Relaxed structures: CsGeBr3

Shear strain was applied to CsGeBr3 between [0001] and [11-20]. The strain is the decrease of the right angle between them, in hundredths of a radian. Indices refer to the conventional cell of the ordered crystal (R3m). On the cubic axes of the simpler crystal in which Ge and Br aren't told apart, [0001] is of the type <111> and [11-20] is of the type <110>. Only the atoms relaxed in the strained cells.

CsGeBr3 (R3m), +0.75% shear strain between [0001] and [11-20], relaxed in PBEsol:
5
Lattice="3.2042 3.8823 -2.2345 3.1897 0.0119 4.4691 3.1751 -3.8584 -2.2345" pbc="T T T"
Br 3.267 0.015 -2.202
Cs 0.035 0 0
Ge 4.689 0.003 -0.001
Br 3.263 -1.889 1.099
Br 3.271 1.926 1.103

CsGeBr3 (R3m), +1.5% shear strain between [0001] and [11-20], relaxed in PBEsol:
5
Lattice="3.2187 3.8942 -2.2345 3.1897 0.0239 4.4691 3.1606 -3.8464 -2.2345" pbc="T T T"
Br 3.266 0.03 -2.202
Cs 0.035 0 0
Ge 4.691 0.007 -0.002
Br 3.259 -1.872 1.098
Br 3.275 1.945 1.106

CsGeBr3 (R3m), +2.25% shear strain between [0001] and [11-20], relaxed in PBEsol:
5
Lattice="3.2333 3.9062 -2.2345 3.1897 0.0358 4.4691 3.1461 -3.8345 -2.2345" pbc="T T T"
Br 3.265 0.045 -2.201
Cs 0.035 0 0.001
Ge 4.694 0.006 -0.008
Br 3.254 -1.854 1.097
Br 3.278 1.967 1.111
